Relaxed structures: MoS2

In MoS2, one Mo atom in 16 was replaced by Ge, As or Rh. All runs used one cell of 48 atoms, in which the atoms and the lattice relaxed.

Ge substituting for Mo in MoS2 (R3m), 1 in 16, spin-polarized, relaxed in r2SCAN+D3(BJ):
{"group": "R3m", "cell": {"a": 12.796, "c": 18.275}, "sites": [["Ge", "3a", 0, 0, 0.9997], ["Mo", "9b", 0.0014, 0.5007, 0], ["Mo", "9b", 0.0834, 0.1668, 0.6668], ["Mo", "9b", 0.1663, 0.0831, 0.3333], ["Mo", "18c", 0.0018, 0.2578, 0], ["S", "3a", 0, 0, 0.249], ["S", "3a", 0, 0, 0.4177], ["S", "9b", 0.0857, 0.1713, 0.0824], ["S", "9b", 0.0858, 0.1715, 0.9174], ["S", "9b", 0.1667, 0.0834, 0.5826], ["S", "9b", 0.1668, 0.0834, 0.7511], ["S", "9b", 0.1668, 0.3337, 0.583], ["S", "9b", 0.1669, 0.3338, 0.7504], ["S", "18c", 0.0016, 0.2486, 0.4188], ["S", "18c", 0.0017, 0.2486, 0.2479]]}

Ge substituting for Mo in MoS2 (R3m), 1 in 16, spin-polarized, relaxed in rVV10:
{"group": "R3m", "cell": {"a": 13.007, "c": 18.338}, "sites": [["Ge", "3a", 0, 0, 0.9993], ["Mo", "9b", 0.0013, 0.5006, 0.0001], ["Mo", "9b", 0.0834, 0.1669, 0.6669], ["Mo", "9b", 0.1657, 0.0829, 0.3333], ["Mo", "18c", 0.0027, 0.2586, 0], ["S", "3a", 0, 0, 0.2479], ["S", "3a", 0, 0, 0.4186], ["S", "9b", 0.0871, 0.1741, 0.0835], ["S", "9b", 0.0873, 0.1747, 0.9161], ["S", "9b", 0.1665, 0.0833, 0.5819], ["S", "9b", 0.1667, 0.0834, 0.752], ["S", "9b", 0.167, 0.3339, 0.5824], ["S", "9b", 0.1671, 0.3342, 0.7511], ["S", "18c", 0.002, 0.2483, 0.4197], ["S", "18c", 0.0021, 0.2485, 0.2471]]}

As substituting for Mo in MoS2 (R3m), 1 in 16, relaxed in r2SCAN+D3(BJ):
{"group": "R3m", "cell": {"a": 12.822, "c": 18.18}, "sites": [["As", "3a", 0, 0, 0.9988], ["Mo", "9b", 0.0015, 0.5007, 0.0001], ["Mo", "9b", 0.0836, 0.1672, 0.6667], ["Mo", "9b", 0.1657, 0.0829, 0.3334], ["Mo", "18c", 0.0017, 0.2572, 0], ["S", "3a", 0, 0, 0.2486], ["S", "3a", 0, 0, 0.4183], ["S", "9b", 0.0868, 0.1736, 0.0826], ["S", "9b", 0.087, 0.1739, 0.9169], ["S", "9b", 0.1668, 0.3335, 0.5827], ["S", "9b", 0.1668, 0.0834, 0.7512], ["S", "9b", 0.1668, 0.3337, 0.7507], ["S", "9b", 0.1668, 0.0834, 0.5824], ["S", "18c", 0.0019, 0.2486, 0.4189], ["S", "18c", 0.0019, 0.2485, 0.2479]]}

As substituting for Mo in MoS2 (R3m), 1 in 16, relaxed in rVV10:
{"group": "R3m", "cell": {"a": 13.021, "c": 18.284}, "sites": [["As", "3a", 0, 0, 0.9983], ["Mo", "9b", 0.0013, 0.5007, 0.0001], ["Mo", "9b", 0.0836, 0.1671, 0.6667], ["Mo", "9b", 0.1653, 0.0826, 0.3334], ["Mo", "18c", 0.0022, 0.2575, 0], ["S", "3a", 0, 0, 0.2476], ["S", "3a", 0, 0, 0.4191], ["S", "9b", 0.0879, 0.1759, 0.0839], ["S", "9b", 0.0882, 0.1763, 0.9155], ["S", "9b", 0.1667, 0.0833, 0.752], ["S", "9b", 0.1667, 0.0834, 0.5818], ["S", "9b", 0.1668, 0.3337, 0.5821], ["S", "9b", 0.1669, 0.3339, 0.7513], ["S", "18c", 0.0022, 0.2485, 0.4196], ["S", "18c", 0.0022, 0.2485, 0.2473]]}

Rh substituting for Mo in MoS2 (R3m), 1 in 16, spin-polarized, relaxed in r2SCAN+D3(BJ):
{"group": "R3m", "cell": {"a": 12.735, "c": 18.362}, "sites": [["Mo", "9b", 0.0006, 0.5003, 0], ["Mo", "9b", 0.0831, 0.1663, 0.6667], ["Mo", "9b", 0.1663, 0.0831, 0.3333], ["Mo", "18c", 0.0795, 0.4127, 0.6667], ["Rh", "3a", 0, 0, 0.9986], ["S", "3a", 0, 0, 0.2489], ["S", "3a", 0, 0, 0.4177], ["S", "9b", 0.0005, 0.5002, 0.2492], ["S", "9b", 0.0006, 0.5003, 0.4177], ["S", "9b", 0.0832, 0.1663, 0.9176], ["S", "9b", 0.0835, 0.1669, 0.0827], ["S", "9b", 0.1667, 0.0833, 0.5824], ["S", "9b", 0.1668, 0.0834, 0.751], ["S", "18c", 0.0005, 0.2491, 0.4182], ["S", "18c", 0.0006, 0.2492, 0.2484]]}

Rh substituting for Mo in MoS2 (R3m), 1 in 16, spin-polarized, relaxed in rVV10:
{"group": "R3m", "cell": {"a": 12.925, "c": 18.437}, "sites": [["Mo", "9b", 0.0006, 0.5003, 0], ["Mo", "9b", 0.0831, 0.1663, 0.6667], ["Mo", "9b", 0.1662, 0.0831, 0.3333], ["Mo", "18c", 0.0794, 0.4126, 0.6667], ["Rh", "3a", 0, 0, 0.9993], ["S", "3a", 0, 0, 0.248], ["S", "3a", 0, 0, 0.4186], ["S", "9b", 0.0006, 0.5003, 0.2484], ["S", "9b", 0.0006, 0.5003, 0.4185], ["S", "9b", 0.0836, 0.1672, 0.9165], ["S", "9b", 0.0836, 0.1672, 0.0836], ["S", "9b", 0.1666, 0.0833, 0.5816], ["S", "9b", 0.1668, 0.0834, 0.7519], ["S", "18c", 0.0005, 0.2491, 0.4191], ["S", "18c", 0.0007, 0.2492, 0.2475]]}
